Relaxed structures: InGa2P3

In InGa2P3, one In atom in 5 was replaced by Si, Sn or Pb. All runs used one cell of 30 atoms, in which the atoms and the lattice relaxed.

InGa2P3 (I-4m2), relaxed in r2SCAN+rVV10:
{"group": "I-4m2", "cell": {"a": 3.937, "c": 16.865}, "sites": [["Ga", "4e", 0, 0, 0.171], ["In", "2b", 0, 0, 0.5], ["P", "2d", 0, 0.5, 0.75], ["P", "4f", 0, 0.5, 0.0929]]}

Si substituting for In in InGa2P3 (I-4m2), 1 in 5, relaxed in r2SCAN:
{"group": "I-4", "cell": {"a": 8.784, "c": 16.75}, "sites": [["Ga", "4f", 0, 0.5, 0.0789], ["Ga", "8g", 0.0939, 0.7974, 0.9199], ["Ga", "8g", 0.0998, 0.7979, 0.5804], ["In", "8g", 0.1073, 0.7996, 0.2483], ["P", "2b", 0, 0, 0.5], ["P", "4e", 0, 0, 0.1574], ["P", "8g", 0.0912, 0.3182, 0.6652], ["P", "8g", 0.0937, 0.297, 0.3429], ["P", "8g", 0.1039, 0.2986, 0.0017], ["Si", "2d", 0, 0.5, 0.75]]}

Si substituting for In in InGa2P3 (I-4m2), 1 in 5, relaxed in PBEsol:
{"group": "I-4", "cell": {"a": 8.757, "c": 16.693}, "sites": [["Ga", "4f", 0, 0.5, 0.0789], ["Ga", "8g", 0.0937, 0.7973, 0.9198], ["Ga", "8g", 0.0995, 0.7978, 0.5804], ["In", "8g", 0.1077, 0.7994, 0.2483], ["P", "2b", 0, 0, 0.5], ["P", "4e", 0, 0, 0.1578], ["P", "8g", 0.0915, 0.3181, 0.6649], ["P", "8g", 0.0934, 0.2968, 0.3428], ["P", "8g", 0.1041, 0.2985, 0.0019], ["Si", "2d", 0, 0.5, 0.75]]}

Si substituting for In in InGa2P3 (I-4m2), 1 in 5, relaxed in r2SCAN+rVV10:
{"group": "I-4", "cell": {"a": 8.756, "c": 16.697}, "sites": [["Ga", "4f", 0, 0.5, 0.0789], ["Ga", "8g", 0.0939, 0.7974, 0.9199], ["Ga", "8g", 0.0995, 0.7978, 0.5804], ["In", "8g", 0.1074, 0.7994, 0.2483], ["P", "2b", 0, 0, 0.5], ["P", "4e", 0, 0, 0.1575], ["P", "8g", 0.0913, 0.3182, 0.665], ["P", "8g", 0.0936, 0.2969, 0.343], ["P", "8g", 0.104, 0.2986, 0.0018], ["Si", "2d", 0, 0.5, 0.75]]}

Sn substituting for In in InGa2P3 (I-4m2), 1 in 5, relaxed in r2SCAN:
{"group": "I-4", "cell": {"a": 8.874, "c": 16.905}, "sites": [["Ga", "4f", 0, 0.5, 0.0791], ["Ga", "8g", 0.098, 0.8009, 0.9217], ["Ga", "8g", 0.1022, 0.8005, 0.5784], ["In", "8g", 0.0998, 0.7992, 0.2489], ["P", "2b", 0, 0, 0.5], ["P", "4e", 0, 0, 0.1569], ["P", "8g", 0.0985, 0.2996, 0.3429], ["P", "8g", 0.1, 0.2994, 0.6567], ["P", "8g", 0.1006, 0.3002, 0.0005], ["Sn", "2d", 0, 0.5, 0.75]]}

Sn substituting for In in InGa2P3 (I-4m2), 1 in 5, relaxed in PBEsol:
{"group": "I-4", "cell": {"a": 8.849, "c": 16.834}, "sites": [["Ga", "4f", 0, 0.5, 0.0792], ["Ga", "8g", 0.0977, 0.8009, 0.9217], ["Ga", "8g", 0.1022, 0.8005, 0.5785], ["In", "8g", 0.1, 0.7991, 0.2488], ["P", "2b", 0, 0, 0.5], ["P", "4e", 0, 0, 0.1571], ["P", "8g", 0.0983, 0.2995, 0.3428], ["P", "8g", 0.1002, 0.2993, 0.6568], ["P", "8g", 0.1007, 0.3002, 0.0006], ["Sn", "2d", 0, 0.5, 0.75]]}

Sn substituting for In in InGa2P3 (I-4m2), 1 in 5, relaxed in r2SCAN+rVV10:
{"group": "I-4", "cell": {"a": 8.844, "c": 16.852}, "sites": [["Ga", "4f", 0, 0.5, 0.0791], ["Ga", "8g", 0.0979, 0.8008, 0.9218], ["Ga", "8g", 0.1022, 0.8006, 0.5784], ["In", "8g", 0.0999, 0.7992, 0.2488], ["P", "2b", 0, 0, 0.5], ["P", "4e", 0, 0, 0.1568], ["P", "8g", 0.0984, 0.2995, 0.343], ["P", "8g", 0.0999, 0.2995, 0.6567], ["P", "8g", 0.1006, 0.3002, 0.0006], ["Sn", "2d", 0, 0.5, 0.75]]}

Pb substituting for In in InGa2P3 (I-4m2), 1 in 5, spin-polarized, relaxed in r2SCAN:
{"group": "I-4", "cell": {"a": 8.859, "c": 17.069}, "sites": [["Ga", "4f", 0, 0.5, 0.0791], ["Ga", "8g", 0.1019, 0.802, 0.9222], ["Ga", "8g", 0.1022, 0.8018, 0.5779], ["In", "8g", 0.0969, 0.8001, 0.2498], ["P", "2b", 0, 0, 0.5], ["P", "4e", 0, 0, 0.1567], ["P", "8g", 0.0981, 0.3006, 0.9993], ["P", "8g", 0.1017, 0.3012, 0.3427], ["P", "8g", 0.1049, 0.2884, 0.652], ["Pb", "2d", 0, 0.5, 0.75]]}

Pb substituting for In in InGa2P3 (I-4m2), 1 in 5, spin-polarized, relaxed in PBEsol:
{"group": "I-4", "cell": {"a": 8.832, "c": 17.01}, "sites": [["Ga", "4f", 0, 0.5, 0.0793], ["Ga", "8g", 0.1016, 0.802, 0.9221], ["Ga", "8g", 0.1025, 0.8018, 0.578], ["In", "8g", 0.0972, 0.8001, 0.2497], ["P", "2b", 0, 0, 0.5], ["P", "4e", 0, 0, 0.1567], ["P", "8g", 0.0982, 0.3008, 0.9994], ["P", "8g", 0.1012, 0.301, 0.3425], ["P", "8g", 0.1043, 0.2893, 0.6525], ["Pb", "2d", 0, 0.5, 0.75]]}

Pb substituting for In in InGa2P3 (I-4m2), 1 in 5, spin-polarized, relaxed in r2SCAN+rVV10:
{"group": "I-4", "cell": {"a": 8.828, "c": 17.018}, "sites": [["Ga", "4f", 0, 0.5, 0.0791], ["Ga", "8g", 0.1019, 0.802, 0.9222], ["Ga", "8g", 0.1024, 0.8018, 0.5779], ["In", "8g", 0.097, 0.8001, 0.2498], ["P", "2b", 0, 0, 0.5], ["P", "4e", 0, 0, 0.1566], ["P", "8g", 0.0981, 0.3006, 0.9993], ["P", "8g", 0.1017, 0.3012, 0.3427], ["P", "8g", 0.1048, 0.2884, 0.652], ["Pb", "2d", 0, 0.5, 0.75]]}
